Relaxed structures: Cu2FeSnS4

In Cu2FeSnS4, every Fe atom was replaced by Mn or Co. Each began in the structure of Cu2FeSnS4, and the atoms and the lattice relaxed within its symmetry.

Cu2FeSnS4 (I-42m), spin-polarized, relaxed in LDA (SIESTA):
{"group": "I-42m", "cell": {"a": 5.364, "c": 10.332}, "sites": [["Cu", "4d", 0, 0.5, 0.25], ["Fe", "2a", 0, 0, 0], ["S", "8i", 0.2237, 0.2237, 0.8656], ["Sn", "2b", 0, 0, 0.5]]}

Cu2CoSnS4 (I-42m), spin-polarized, relaxed in PBE (VASP):
{"group": "I-42m", "cell": {"a": 5.425, "c": 10.726}, "sites": [["Co", "2a", 0, 0, 0], ["Cu", "4d", 0, 0.5, 0.25], ["S", "8i", 0.231, 0.231, 0.8688], ["Sn", "2b", 0, 0, 0.5]]}

Cu2CoSnS4 (I-42m), spin-polarized, relaxed in LDA (SIESTA) (doubtful):
{"group": "I-42m", "cell": {"a": 5.313, "c": 10.243}, "sites": [["Co", "2a", 0, 0, 0], ["Cu", "4d", 0, 0.5, 0.25], ["S", "8i", 0.2185, 0.2185, 0.8676], ["Sn", "2b", 0, 0, 0.5]]}
